AgCrZrTe4 (P2/m)

AgCrZrTe4 was built from AgCrZrSe4 (P2/m; itself made from AgCrZrS4 by substitution) by replacing Se by Te.

PBE: plane-wave DFT (GPAW), gave the structure
SevenNet-l3i5: machine-learned potential, relaxed for itself
r2SCAN: meta-GGA DFT (VASP), at the PBE geometry

Computing times, on virtual CPUs of a shared server
Method | k-points | One run
PBE (GPAW) | 6×10×6 | 3.6 min on 8 CPUs
r2SCAN (VASP) | 6×10×6 | not given
HSEsol (VASP) | 3×6×3 | not given
SevenNet-l3i5 | n/a | under 1 s on 1 CPU
One run is the wall time to compute the 7-atom cell from scratch, at fixed geometry with those k-points, plus any analysis of its bands, orbitals and charges, which differs between methods.

A machine-learned potential finds that this structure, once disturbed, distorts and gains at least 26 meV per atom. The density of states is a broadened average over interpolated bands, and can be 20% or more from the value at the Fermi level itself. The orbitals' densities at the program's own Fermi level add up to more than the PBE density of states. Two such values in three are over 10% too low, and some by half. The spins were started parallel, and another order may lie lower.

Formation energy (eV/atom): PBE gives −0.415, SevenNet-l3i5 gives −0.423
Spin moment per atom (μB): PBE gives 0.42, r2SCAN gives 0.43
Volume per atom (Å³): PBE gives 28.37, SevenNet-l3i5 gives 28.47
Bulk modulus (GPa): SevenNet-l3i5 gives 33
Density of states at E_F (states/eV per atom): PBE gives 0.19, r2SCAN gives 0.11

It has no band gap in PBE, and the states at the Fermi level are mainly Zr d, Te p and Cr d.

At 0 K, SevenNet-l3i5 finds a vibration that is very soft or unstable.

The crystal is monoclinic (P2/m). Its primitive cell in extended XYZ format, in Å:
7
Lattice="6.8874 0 0.043 0 4.0032 0 -0.1689 0 7.2021" pbc="T T T"
Cr 3.359 0 3.623
Te 1.105 0 5.323
Te 4.406 2.002 5.254
Te 2.312 2.002 1.991
Te 5.613 0 1.922
Zr -0.084 2.002 3.601
Ag 3.444 0 0.022